Relaxed structures: Cs2NaFeBr6

One point defect at a time was put into Cs2NaFeBr6: Br vacancy; Na interstitial; He interstitial. The perfect cell has 30 atoms. Its lattice was held, and the atoms relaxed.

Cs2NaFeBr6 (I4/mmm), spin-polarized, not the ground state, relaxed in PBEsol:
{"group": "I4/mmm", "cell": {"a": 7.653, "c": 10.822}, "sites": [["Br", "4e", 0, 0, 0.2661], ["Br", "8h", 0.2339, 0.2339, 0.5], ["Cs", "4d", 0, 0.5, 0.25], ["Fe", "2b", 0, 0, 0.5], ["Na", "2a", 0, 0, 0]]}

A neutral Br vacancy in Cs2NaFeBr6 (I4/mmm), 30-atom cell, spin-polarized, not the ground state, relaxed in PBEsol:
{"group": "Fmm2", "cell": {"a": 10.823, "b": 32.465, "c": 10.823}, "sites": [["Br", "4a", 0, 0, 0.5839], ["Br", "8c", 0, 0.0712, 0.8776], ["Br", "8c", 0, 0.0874, 0.325], ["Br", "8c", 0, 0.1648, 0.5686], ["Br", "8c", 0, 0.1671, 0.0969], ["Br", "8c", 0, 0.2441, 0.3358], ["Br", "8d", 0.2358, 0, 0.8207], ["Br", "16e", 0.2357, 0.1658, 0.3336], ["Cs", "8b", 0.25, 0.25, 0.0842], ["Cs", "16e", 0.2395, 0.0879, 0.5858], ["Fe", "4a", 0, 0, 0.8044], ["Fe", "8c", 0, 0.167, 0.3303], ["Na", "4a", 0, 0, 0.3217], ["Na", "8c", 0, 0.1659, 0.8332]]}

A neutral Br vacancy in Cs2NaFeBr6 (I4/mmm), 30-atom cell, spin-polarized, not the ground state, relaxed in r2SCAN:
{"group": "Fmm2", "cell": {"a": 10.949, "b": 32.847, "c": 10.949}, "sites": [["Br", "4a", 0, 0, 0.5836], ["Br", "8c", 0, 0.0729, 0.8691], ["Br", "8c", 0, 0.0873, 0.3237], ["Br", "8c", 0, 0.1648, 0.5677], ["Br", "8c", 0, 0.1676, 0.0986], ["Br", "8c", 0, 0.2446, 0.3363], ["Br", "8d", 0.2365, 0, 0.8273], ["Br", "16e", 0.2353, 0.1661, 0.334], ["Cs", "8b", 0.25, 0.25, 0.0847], ["Cs", "16e", 0.2409, 0.0868, 0.5855], ["Fe", "4a", 0, 0, 0.8024], ["Fe", "8c", 0, 0.167, 0.3306], ["Na", "4a", 0, 0, 0.3249], ["Na", "8c", 0, 0.1656, 0.8338]]}

A neutral Na interstitial in Cs2NaFeBr6 (I4/mmm), 30-atom cell, spin-polarized, not the ground state, relaxed in PBEsol:
{"group": "C2/m", "cell": {"a": 33.355, "b": 7.653, "c": 7.653, "beta": 103.26}, "sites": [["Br", "4i", 0.0774, 0, 0.0544], ["Br", "4i", 0.0904, 0.5, 0.5927], ["Br", "4i", 0.2455, 0.5, 0.7413], ["Br", "8j", 0.0041, 0.2422, 0.2369], ["Br", "8j", 0.1685, 0.2674, 0.4268], ["Br", "8j", 0.1695, 0.266, 0.9048], ["Cs", "4i", 0.0871, 0.5, 0.0823], ["Cs", "4i", 0.1019, 0, 0.5953], ["Cs", "4i", 0.2496, 0.5, 0.2494], ["Fe", "2a", 0, 0, 0], ["Fe", "4i", 0.1687, 0.5, 0.6669], ["Na", "2c", 0, 0, 0.5], ["Na", "2d", 0, 0.5, 0.5], ["Na", "4i", 0.1665, 0, 0.164]]}

A neutral He interstitial in Cs2NaFeBr6 (I4/mmm), 30-atom cell, spin-polarized, not the ground state, relaxed in PBEsol:
31
Lattice="5.4114 0 5.4114 5.4114 0 -5.4114 -5.4114 16.2325 0" pbc="T T T"
Br 5.338 5.461 -2.884
Br -0.109 10.824 -2.863
He 8.025 0.003 -2.701
Cs 2.644 2.703 -2.726
Cs 2.619 8.111 -2.699
Cs 2.578 13.378 -2.662
Br -0.165 16.133 -2.521
Br 2.795 0.09 -0.066
Br 5.411 2.538 -0.09
Fe 5.322 -0.001 0.006
Na 10.733 0 0.007
Br -0.096 2.902 0.024
Fe -0.076 5.425 -0.002
Br 2.459 5.415 -0.013
Na 5.337 5.402 -0.004
Br 8.217 5.455 -0.008
Br -0.059 7.953 -0.027
Br 5.299 8.279 0.038
Br -2.977 10.779 0.019
Na -0.097 10.83 0.015
Br 2.78 10.818 0.023
Fe 5.316 10.808 0.013
Br 5.335 13.331 -0.013
Br -0.178 13.693 0.102
Br 2.438 16.14 0.08
Br 5.395 0.098 2.534
Cs 2.66 2.86 2.672
Cs 2.622 8.123 2.71
Cs 2.591 13.527 2.737
Br 5.348 5.408 2.873
Br -0.098 10.772 2.895
